Relaxed structures: ZrPt2Si2

Films of ZrPt2Si2 with (100) faces were cut to different thicknesses. Each has the bulk's composition, and bare surfaces. Indices refer to the conventional cell of the ordered crystal (P4/nmm). The in-plane lattice was held at the bulk's, and all atoms relaxed.

The (100) surface of ZrPt2Si2 (P4/nmm), 3.9 Å film, relaxed in r2SCAN:
10
Lattice="3.903 0 0 0 10.5919 0 0 0 14.9394" pbc="T T F"
Si 0 1.308 6.258
Pt 1.952 0.016 6.448
Zr 0 8.604 6.635
Si 1.952 4.801 6.829
Pt 0 3.54 7.243
Pt 1.952 7.052 7.696
Si 0 5.791 8.111
Zr 1.952 1.988 8.304
Pt 0 10.575 8.492
Si 1.952 9.284 8.681

The (100) surface of ZrPt2Si2 (P4/nmm), 3.9 Å film, relaxed in PBEsol:
10
Lattice="3.8797 0 0 0 10.5802 0 0 0 14.9394" pbc="T T F"
Si 0 1.306 6.25
Pt 1.94 10.575 6.454
Zr 0 8.588 6.661
Si 1.94 4.806 6.8
Pt 0 3.537 7.227
Pt 1.94 7.043 7.712
Si 0 5.774 8.139
Zr 1.94 1.992 8.278
Pt 0 0.005 8.485
Si 1.94 9.274 8.689

The (100) surface of ZrPt2Si2 (P4/nmm), 5.8 Å film, relaxed in r2SCAN:
15
Lattice="3.903 0 0 0 10.5919 0 0 0 16.8788" pbc="T T F"
Si 0 1.372 6.277
Si 1.952 5.345 6.411
Pt 1.952 0.013 6.468
Pt 0 3.852 6.631
Zr 0 8.123 6.715
Pt 0 0.128 8.439
Zr 1.952 2.279 8.439
Si 0 5.365 8.439
Pt 1.952 6.8 8.439
Si 1.952 9.197 8.439
Pt 0 3.852 10.248
Zr 0 8.123 10.164
Pt 1.952 0.013 10.411
Si 1.952 5.345 10.468
Si 0 1.372 10.602

The (100) surface of ZrPt2Si2 (P4/nmm), 5.8 Å film, relaxed in PBEsol:
15
Lattice="3.8797 0 0 0 10.5802 0 0 0 16.8788" pbc="T T F"
Si 0 1.379 6.269
Si 1.94 5.314 6.444
Pt 1.94 0.014 6.479
Pt 0 3.816 6.651
Zr 0 8.141 6.742
Pt 0 0.14 8.439
Zr 1.94 2.294 8.439
Si 0 5.363 8.439
Pt 1.94 6.796 8.439
Si 1.94 9.189 8.439
Zr 0 8.141 10.136
Pt 0 3.816 10.228
Pt 1.94 0.014 10.4
Si 1.94 5.314 10.435
Si 0 1.379 10.61

The (100) surface of ZrPt2Si2 (P4/nmm), 7.8 Å film, relaxed in r2SCAN:
20
Lattice="3.903 0 0 0 10.5919 0 0 0 18.8182" pbc="T T F"
Si 0 1.667 6.316
Si 1.952 5.61 6.345
Pt 1.952 0.396 6.46
Pt 0 4.166 6.491
Zr 0 7.718 6.77
Si 1.952 9.192 8.237
Pt 0 0.007 8.415
Zr 1.952 2.335 8.437
Si 0 5.396 8.466
Pt 1.952 6.811 8.635
Pt 0 3.781 10.183
Si 1.952 5.196 10.352
Zr 0 8.257 10.381
Pt 1.952 10.585 10.403
Si 0 1.4 10.581
Zr 1.952 2.873 12.048
Pt 1.952 6.426 12.327
Pt 0 10.196 12.358
Si 0 4.982 12.473
Si 1.952 8.925 12.502

The (100) surface of ZrPt2Si2 (P4/nmm), 7.8 Å film, relaxed in PBEsol:
20
Lattice="3.8797 0 0 0 10.5802 0 0 0 18.8182" pbc="T T F"
Si 0 1.624 6.321
Si 1.94 5.578 6.382
Pt 1.94 0.328 6.472
Pt 0 4.113 6.522
Zr 0 7.739 6.801
Si 1.94 9.176 8.278
Pt 0 0.022 8.424
Zr 1.94 2.33 8.411
Si 0 5.397 8.464
Pt 1.94 6.813 8.649
Pt 0 3.767 10.17
Si 1.94 5.183 10.354
Zr 0 8.25 10.408
Pt 1.94 10.558 10.395
Si 0 1.404 10.54
Zr 1.94 2.842 12.017
Pt 1.94 6.468 12.296
Pt 0 10.252 12.347
Si 0 5.002 12.436
Si 1.94 8.957 12.497
